Relaxed structures: LiPb

In LiPb, every Pb atom was replaced by Ag or Hg. Each began in the structure of LiPb, and the atoms and the lattice relaxed within its symmetry.

LiPb (Pm-3m), relaxed in MS2 (GPAW):
{"group": "Pm-3m", "cell": {"a": 3.503}, "sites": [["Li", "1a", 0, 0, 0], ["Pb", "1b", 0.5, 0.5, 0.5]]}

LiPb (Pm-3m), relaxed in PBE+D3 (CP2K):
{"group": "Pm-3m", "cell": {"a": 3.556}, "sites": [["Li", "1a", 0, 0, 0], ["Pb", "1b", 0.5, 0.5, 0.5]]}

LiAg (Pm-3m), relaxed in MS2 (GPAW):
{"group": "Pm-3m", "cell": {"a": 3.125}, "sites": [["Ag", "1b", 0.5, 0.5, 0.5], ["Li", "1a", 0, 0, 0]]}

LiAg (Pm-3m), relaxed in PBE+D3 (CP2K):
{"group": "Pm-3m", "cell": {"a": 3.098}, "sites": [["Ag", "1b", 0.5, 0.5, 0.5], ["Li", "1a", 0, 0, 0]]}

LiHg (Pm-3m), relaxed in MS2 (GPAW):
{"group": "Pm-3m", "cell": {"a": 3.266}, "sites": [["Hg", "1b", 0.5, 0.5, 0.5], ["Li", "1a", 0, 0, 0]]}

LiHg (Pm-3m), relaxed in PBE+D3 (CP2K):
{"group": "Pm-3m", "cell": {"a": 3.29}, "sites": [["Hg", "1b", 0.5, 0.5, 0.5], ["Li", "1a", 0, 0, 0]]}

LiHg (Pm-3m), held on the lattice of LiPb, relaxed in PBEsol (Quantum ESPRESSO):
{"group": "Pm-3m", "cell": {"a": 3.51}, "sites": [["Hg", "1b", 0.5, 0.5, 0.5], ["Li", "1a", 0, 0, 0]]}

LiHg (Pm-3m), held on the lattice of LiPb, relaxed in PBE (VASP):
{"group": "Pm-3m", "cell": {"a": 3.572}, "sites": [["Hg", "1b", 0.5, 0.5, 0.5], ["Li", "1a", 0, 0, 0]]}

LiHg (Pm-3m), held on the lattice of LiPb, relaxed in MS2 (GPAW):
{"group": "Pm-3m", "cell": {"a": 3.503}, "sites": [["Hg", "1b", 0.5, 0.5, 0.5], ["Li", "1a", 0, 0, 0]]}

LiHg (Pm-3m), held on the lattice of LiPb, relaxed in PBE+D3 (CP2K):
{"group": "Pm-3m", "cell": {"a": 3.556}, "sites": [["Hg", "1b", 0.5, 0.5, 0.5], ["Li", "1a", 0, 0, 0]]}
